Relaxed structures: Ti2TaSn

In Ti2TaSn, one Ti atom in 16 was replaced by Mn, Zr or Hf. All runs used one cell of 32 atoms, in which the atoms and the lattice relaxed.

Mn substituting for Ti in Ti2TaSn (P42/mmc), 1 in 16, spin-polarized, relaxed in r2SCAN (doubtful: the cells may be in different spin or electronic states, so their differences needn't come from the stated change):
{"group": "Imm2", "cell": {"a": 10.472, "b": 10.579, "c": 10.469}, "sites": [["Mn", "2a", 0, 0, 0.1285], ["Sn", "4c", 0.2479, 0, 0.001], ["Sn", "4c", 0.2498, 0, 0.5], ["Sn", "4d", 0, 0.2489, 0.2496], ["Sn", "4d", 0, 0.2499, 0.7503], ["Ta", "8e", 0.2483, 0.3735, 0.7521], ["Ta", "8e", 0.2498, 0.1251, 0.7507], ["Ti", "2a", 0, 0, 0.3714], ["Ti", "2a", 0, 0, 0.6275], ["Ti", "2a", 0, 0, 0.8701], ["Ti", "2b", 0, 0.5, 0.1275], ["Ti", "2b", 0, 0.5, 0.3727], ["Ti", "2b", 0, 0.5, 0.6281], ["Ti", "2b", 0, 0.5, 0.8717], ["Ti", "8e", 0.1267, 0.2511, 0.9989], ["Ti", "8e", 0.1269, 0.25, 0.4985]]}

Mn substituting for Ti in Ti2TaSn (P42/mmc), 1 in 16, spin-polarized, relaxed in PBEsol:
{"group": "Imm2", "cell": {"a": 10.333, "b": 10.494, "c": 10.327}, "sites": [["Mn", "2a", 0, 0, 0.1252], ["Sn", "4c", 0.2479, 0, 0.4986], ["Sn", "4c", 0.2497, 0, 0.0018], ["Sn", "4d", 0, 0.2482, 0.7518], ["Sn", "4d", 0, 0.2506, 0.2483], ["Ta", "8e", 0.2496, 0.1242, 0.7513], ["Ta", "8e", 0.2496, 0.1262, 0.2487], ["Ti", "2a", 0, 0, 0.3565], ["Ti", "2a", 0, 0, 0.6266], ["Ti", "2a", 0, 0, 0.891], ["Ti", "2b", 0, 0.5, 0.1256], ["Ti", "2b", 0, 0.5, 0.3743], ["Ti", "2b", 0, 0.5, 0.6279], ["Ti", "2b", 0, 0.5, 0.8722], ["Ti", "8e", 0.1254, 0.2492, 0.4993], ["Ti", "8e", 0.1276, 0.249, 0.0007]]}

Zr substituting for Ti in Ti2TaSn (P42/mmc), 1 in 16, relaxed in r2SCAN:
{"group": "Imm2", "cell": {"a": 10.517, "b": 10.624, "c": 10.469}, "sites": [["Sn", "4c", 0.245, 0.5, 0.4991], ["Sn", "4c", 0.2498, 0.5, 0.9998], ["Sn", "4d", 0, 0.2503, 0.7503], ["Sn", "4d", 0, 0.2538, 0.2511], ["Ta", "8e", 0.2487, 0.3739, 0.7507], ["Ta", "8e", 0.2495, 0.1247, 0.7492], ["Ti", "2a", 0, 0, 0.3782], ["Ti", "2a", 0, 0, 0.626], ["Ti", "2a", 0, 0, 0.8685], ["Ti", "2b", 0, 0.5, 0.1237], ["Ti", "2b", 0, 0.5, 0.373], ["Ti", "2b", 0, 0.5, 0.6291], ["Ti", "2b", 0, 0.5, 0.8742], ["Ti", "8e", 0.1259, 0.249, 0.5003], ["Ti", "8e", 0.1276, 0.2518, 0], ["Zr", "2a", 0, 0, 0.1258]]}

Zr substituting for Ti in Ti2TaSn (P42/mmc), 1 in 16, relaxed in PBEsol:
{"group": "Imm2", "cell": {"a": 10.428, "b": 10.548, "c": 10.377}, "sites": [["Sn", "4c", 0.245, 0.5, 0.4989], ["Sn", "4c", 0.2498, 0.5, 0.9998], ["Sn", "4d", 0, 0.2504, 0.7505], ["Sn", "4d", 0, 0.2535, 0.2511], ["Ta", "8e", 0.2488, 0.3742, 0.7505], ["Ta", "8e", 0.2496, 0.125, 0.7492], ["Ti", "2a", 0, 0, 0.3788], ["Ti", "2a", 0, 0, 0.6264], ["Ti", "2a", 0, 0, 0.868], ["Ti", "2b", 0, 0.5, 0.1236], ["Ti", "2b", 0, 0.5, 0.3724], ["Ti", "2b", 0, 0.5, 0.6294], ["Ti", "2b", 0, 0.5, 0.8744], ["Ti", "8e", 0.126, 0.2492, 0.5004], ["Ti", "8e", 0.1278, 0.2515, 0.0001], ["Zr", "2a", 0, 0, 0.1255]]}

Hf substituting for Ti in Ti2TaSn (P42/mmc), 1 in 16, relaxed in r2SCAN:
{"group": "Imm2", "cell": {"a": 10.499, "b": 10.613, "c": 10.48}, "sites": [["Hf", "2a", 0, 0, 0.1262], ["Sn", "4c", 0.2464, 0.5, 0.4984], ["Sn", "4c", 0.2488, 0.5, 0], ["Sn", "4d", 0, 0.2511, 0.7498], ["Sn", "4d", 0, 0.2528, 0.2518], ["Ta", "8e", 0.2499, 0.3748, 0.7501], ["Ta", "8e", 0.2499, 0.1252, 0.7492], ["Ti", "2a", 0, 0, 0.3824], ["Ti", "2a", 0, 0, 0.6262], ["Ti", "2a", 0, 0, 0.8652], ["Ti", "2b", 0, 0.5, 0.1244], ["Ti", "2b", 0, 0.5, 0.373], ["Ti", "2b", 0, 0.5, 0.6283], ["Ti", "2b", 0, 0.5, 0.8741], ["Ti", "8e", 0.1264, 0.2502, 0.0006], ["Ti", "8e", 0.1267, 0.2496, 0.5001]]}

Hf substituting for Ti in Ti2TaSn (P42/mmc), 1 in 16, relaxed in PBEsol:
{"group": "Imm2", "cell": {"a": 10.41, "b": 10.539, "c": 10.389}, "sites": [["Hf", "2a", 0, 0, 0.1262], ["Sn", "4c", 0.2461, 0.5, 0.4983], ["Sn", "4c", 0.2489, 0.5, 0], ["Sn", "4d", 0, 0.2511, 0.75], ["Sn", "4d", 0, 0.2529, 0.2519], ["Ta", "8e", 0.2498, 0.3749, 0.75], ["Ta", "8e", 0.2499, 0.1253, 0.7492], ["Ti", "2a", 0, 0, 0.3824], ["Ti", "2a", 0, 0, 0.6263], ["Ti", "2a", 0, 0, 0.8652], ["Ti", "2b", 0, 0.5, 0.1243], ["Ti", "2b", 0, 0.5, 0.3726], ["Ti", "2b", 0, 0.5, 0.6286], ["Ti", "2b", 0, 0.5, 0.8741], ["Ti", "8e", 0.1267, 0.2502, 0.0005], ["Ti", "8e", 0.1267, 0.2497, 0.5003]]}
